Relaxed structures: Ti2Pd

Films of Ti2Pd with (100) faces were cut to different thicknesses. Each has the bulk's composition, and bare surfaces. The in-plane lattice was held at the bulk's, and all atoms relaxed.

The (100) surface of Ti2Pd (I4/mmm), 4.6 Å film, relaxed in PBEsol (Quantum ESPRESSO):
9
Lattice="9.7891 0 0 0 3.0877 0 0 0 16.0838" pbc="T T F"
Pd 4.895 1.544 6.422
Ti 1.733 1.544 6.666
Ti 8.056 1.544 6.666
Pd 0 0 8.042
Ti 3.486 0 8.042
Ti 6.303 0 8.042
Ti 1.733 1.544 9.418
Ti 8.056 1.544 9.418
Pd 4.895 1.544 9.662

The (100) surface of Ti2Pd (I4/mmm), 6.2 Å film, relaxed in PBEsol (Quantum ESPRESSO):
12
Lattice="9.7891 0 0 0 3.0877 0 0 0 17.6257" pbc="T T F"
Ti 1.977 1.544 6.569
Ti 7.813 1.544 6.569
Pd 4.895 1.544 6.704
Pd 0 0 7.352
Ti 3.449 0 8.26
Ti 6.34 0 8.26
Ti 1.446 1.544 9.365
Ti 8.343 1.544 9.365
Pd 4.895 1.544 10.273
Pd 0 0 10.922
Ti 2.918 0 11.057
Ti 6.871 0 11.057

The (100) surface of Ti2Pd (I4/mmm), 7.7 Å film, relaxed in PBEsol (Quantum ESPRESSO):
15
Lattice="9.7891 0 0 0 3.0877 0 0 0 19.1675" pbc="T T F"
Ti 1.726 1.544 6.566
Pd 4.895 1.544 6.607
Ti 8.063 1.544 6.566
Pd 0 0 7.851
Ti 3.313 0 8.045
Ti 6.476 0 8.045
Ti 1.548 1.544 9.584
Pd 4.895 1.544 9.584
Ti 8.242 1.544 9.584
Ti 3.313 0 11.122
Ti 6.476 0 11.122
Pd 0 0 11.317
Ti 1.726 1.544 12.601
Pd 4.895 1.544 12.56
Ti 8.063 1.544 12.601
